ScAsO4 (I-4)

This crystal was derived from AlAsO4 (I-4) by replacing Al by Sc.

We optimised the atoms and lattice with plane-wave PBE in VASP, keeping the symmetry. We then ran r2SCAN (GPAW) on the result. For comparison we relaxed it with the machine-learned potential MACE-MPA-0 and PBEsol (Quantum ESPRESSO).

Computing times, on virtual CPUs of a shared server
Method | k-points | One run
PBE (VASP) | 7×7×7 | not given
PBEsol (Quantum ESPRESSO) | 7×7×7 | 2.6 min on 1 CPU
r2SCAN (GPAW) | 7×7×7 | not given
MACE-MPA-0 | n/a | under 1 s on 1 CPU
One run is the wall time to compute the 6-atom cell from scratch, at fixed geometry with those k-points, plus any analysis of its bands, orbitals and charges, which differs between methods.

The crystal is tetragonal, I-4 (No. 82), with a = 5.761 Å, c = 8.353 Å. Its sites are O 8g (0.081, 0.729, 0.133); Sc 2a (0, 0, 0); As 2c (0, 1/2, 1/4). Sc has 4 O at 1.97 Å; As has 4 O at 1.71 Å.

Property | PBE | MACE-MPA-0 | r2SCAN | PBEsol
Band gap (eV) | 4.52 | n/a | 5.19 | 4.61
Formation energy (eV/atom) | −2.177 | −2.349 | n/a | −2.152
Volume per atom (Å³) | 23.10 | 21.71 | n/a | 22.36
Bulk modulus (GPa) | 13 | 22 | n/a | n/a
Shear modulus (GPa) | 8 | 11 | n/a | n/a
Debye temperature from elasticity (K) | 222 | 254 | n/a | n/a
Highest TO phonon at Γ (cm⁻¹) | 927 | 902 | n/a | n/a

In PBE the valence edge is mainly O p.

At 0 K, PBE finds no imaginary vibration at the zone centre.